Relaxed structures: NbWCN

In NbWCN, every W atom was replaced by Cr or Mo. Each began in the structure of NbWCN, and the atoms and the lattice relaxed within its symmetry.

NbWCN (P3m1), relaxed in PBE (GPAW):
{"group": "P3m1", "cell": {"a": 2.937, "c": 5.754}, "sites": [["C", "1b", "1/3", "2/3", 0.9879], ["N", "1b", "1/3", "2/3", 0.511], ["Nb", "1c", "2/3", "1/3", 0.249], ["W", "1c", "2/3", "1/3", 0.752]]}

NbCrCN (P3m1), relaxed in PBE (GPAW):
{"group": "P3m1", "cell": {"a": 2.854, "c": 5.519}, "sites": [["C", "1b", "1/3", "2/3", 0.9745], ["Cr", "1c", "2/3", "1/3", 0.7515], ["N", "1b", "1/3", "2/3", 0.5214], ["Nb", "1c", "2/3", "1/3", 0.2527]]}

NbMoCN (P3m1), relaxed in PBE (GPAW):
{"group": "P3m1", "cell": {"a": 2.936, "c": 5.721}, "sites": [["C", "1b", "1/3", "2/3", 0.9883], ["Mo", "1c", "2/3", "1/3", 0.7517], ["N", "1b", "1/3", "2/3", 0.5094], ["Nb", "1c", "2/3", "1/3", 0.2505]]}

NbCrCN (P3m1), held on the lattice of NbWCN, relaxed in PBE (GPAW) (doubtful):
{"group": "P3m1", "cell": {"a": 2.937, "c": 5.754}, "sites": [["C", "1b", "1/3", "2/3", 0.9742], ["Cr", "1c", "2/3", "1/3", 0.7531], ["N", "1b", "1/3", "2/3", 0.5189], ["Nb", "1c", "2/3", "1/3", 0.2539]]}
